Relaxed structures: POCl3

Hydrostatic pressure was applied to POCl3. The atoms and the lattice relaxed at each pressure.

POCl3 (Pmn21), at 1.5 GPa, relaxed in HSE06+D3 (VASP):
{"group": "Pmn2_1", "cell": {"a": 9.191, "b": 5.685, "c": 4.798}, "sites": [["Cl", "2a", 0, 0.5391, 0.1485], ["Cl", "4b", 0.1718, 0.2035, 0.7587], ["O", "2a", 0, 0.0318, 0.2165], ["P", "2a", 0, 0.214, 0.0043]]}

POCl3 (Pmn21), at 1.5 GPa, relaxed in rev-vdW-DF2 (VASP):
{"group": "Pmn2_1", "cell": {"a": 9.119, "b": 5.694, "c": 4.644}, "sites": [["Cl", "2a", 0, 0.5346, 0.1605], ["Cl", "4b", 0.1766, 0.2018, 0.7499], ["O", "2a", 0, 0.0188, 0.2218], ["P", "2a", 0, 0.2068, 0.0047]]}

POCl3 (Pmn21), at 1.5 GPa, relaxed in r2SCAN+D3(BJ) (VASP):
{"group": "Pmn2_1", "cell": {"a": 9.066, "b": 5.678, "c": 4.672}, "sites": [["Cl", "2a", 0, 0.5309, 0.1578], ["Cl", "4b", 0.1754, 0.1987, 0.7526], ["O", "2a", 0, 0.0195, 0.2192], ["P", "2a", 0, 0.2055, 0.0045]]}

POCl3 (Pmn21), at 3 GPa, relaxed in HSE06+D3 (VASP):
{"group": "Pmn2_1", "cell": {"a": 8.988, "b": 5.604, "c": 4.573}, "sites": [["Cl", "2a", 0, 0.5393, 0.1611], ["Cl", "4b", 0.1766, 0.2072, 0.7506], ["O", "2a", 0, 0.0234, 0.2207], ["P", "2a", 0, 0.2125, 0.0038]]}

POCl3 (Pmn21), at 3 GPa, relaxed in rev-vdW-DF2 (VASP):
{"group": "Pmn2_1", "cell": {"a": 8.968, "b": 5.623, "c": 4.421}, "sites": [["Cl", "2a", 0, 0.538, 0.1709], ["Cl", "4b", 0.1812, 0.2081, 0.7429], ["O", "2a", 0, 0.0141, 0.2263], ["P", "2a", 0, 0.2083, 0.0038]]}

POCl3 (Pmn21), at 3 GPa, relaxed in r2SCAN+D3(BJ) (VASP):
{"group": "Pmn2_1", "cell": {"a": 8.919, "b": 5.606, "c": 4.462}, "sites": [["Cl", "2a", 0, 0.5341, 0.1685], ["Cl", "4b", 0.1795, 0.2048, 0.7456], ["O", "2a", 0, 0.0149, 0.2233], ["P", "2a", 0, 0.207, 0.0038]]}

POCl3 (Pmn21), at 4.5 GPa, relaxed in HSE06+D3 (VASP):
{"group": "Pmn2_1", "cell": {"a": 8.861, "b": 5.548, "c": 4.403}, "sites": [["Cl", "2a", 0, 0.5399, 0.1694], ["Cl", "4b", 0.1802, 0.2101, 0.7451], ["O", "2a", 0, 0.0176, 0.224], ["P", "2a", 0, 0.2117, 0.0031]]}

POCl3 (Pmn21), at 4.5 GPa, relaxed in rev-vdW-DF2 (VASP):
{"group": "Pmn2_1", "cell": {"a": 8.882, "b": 5.576, "c": 4.244}, "sites": [["Cl", "2a", 0, 0.541, 0.1777], ["Cl", "4b", 0.1849, 0.2133, 0.7384], ["O", "2a", 0, 0.0107, 0.2298], ["P", "2a", 0, 0.2096, 0.0026]]}

POCl3 (Pmn21), at 4.5 GPa, relaxed in r2SCAN+D3(BJ) (VASP):
{"group": "Pmn2_1", "cell": {"a": 8.828, "b": 5.556, "c": 4.301}, "sites": [["Cl", "2a", 0, 0.5372, 0.175], ["Cl", "4b", 0.1829, 0.2096, 0.7411], ["O", "2a", 0, 0.0119, 0.2267], ["P", "2a", 0, 0.2084, 0.003]]}
